Crystal record: Ba2LaLuPd4P4 (C2/m)

Ba2LaLuPd4P4 was modelled from BaLaPd2P2 (P-3m1) by replacing 50% of the La by Lu in an ordered pattern.

How was it computed?
r2SCAN: meta-GGA DFT (our DFT code), gave the structure
HSE06: hybrid DFT (our DFT code), relaxed for itself
PBEsol: plane-wave DFT (our DFT code), relaxed for itself

Computing times, on virtual CPUs of a shared AMD EPYC server
Method | k-points | One run
r2SCAN (our DFT code) | 8×8×8 | 3 min on 2 CPUs
PBEsol (our DFT code) | 8×8×8 | 2.3 min on 2 CPUs
r2SCAN+SOC (our DFT code) | 8×8×8 | 2.4 min on 12 CPUs
r2SCAN-L (VASP) | 8×8×8 | not given
HSE06 (our DFT code) | 8×8×8 | 1.9 min on 16 CPUs
HISS (our DFT code) | 8×8×8 | 2.3 min on 16 CPUs
One run is the wall time to compute the 12-atom cell from scratch, at fixed geometry with those k-points, plus any analysis of its bands, orbitals and charges, which differs between methods.

The formation energy's elemental references include orthorhombic P. HSE06 tends to make a metal's bands too wide and its moments too large, so a GGA is often nearer to measurement. The density of states is a broadened average over interpolated bands, and can be 20% or more from the value at the Fermi level itself.

What does the calculation predict?
Property | r2SCAN | HSE06 | PBEsol
Formation energy (eV/atom) | −1.241 | −1.290 | −1.151
Volume per atom (Å³) | 21.91 | 21.83 | 21.18
Bulk modulus (GPa) | n/a | n/a | 94
Density of states within 0.4 eV of E_F (states/eV per atom) | 0.27 | 0.21 | 0.32

It has no band gap in r2SCAN, and the states at the Fermi level are mainly P p and Pd d. It has none in HSE06 or HISS either.

What is known of its stability?
At 0 K, r2SCAN finds no imaginary vibration at the zone centre. Its r2SCAN energy of mixing from BaLaPd2P2 and BaLuPd2P2 in the P-3m1 structure is +15 meV/atom.

Where are the atoms?
The crystal is monoclinic (C2/m). Its primitive cell in POSCAR format:
Ba2LaLuPd4P4
1.0
-4.1946 0 0
0 7.3183 0.0047
-2.0973 -3.6647 -8.5669
P Pd Ba Lu La
4 4 2 1 1
Direct
0.3634 0.9656 0.2733
0.8567 0.4835 0.2866
0.6433 0.0165 0.7134
0.1366 0.5344 0.7267
0.1375 0.1908 0.725
0.638 0.6984 0.7239
0.862 0.8016 0.2761
0.3625 0.3092 0.275
0.0004 0.0003 0.9991
0.4996 0.4997 0.0009
0.25 0.75 0.5
0.75 0.25 0.5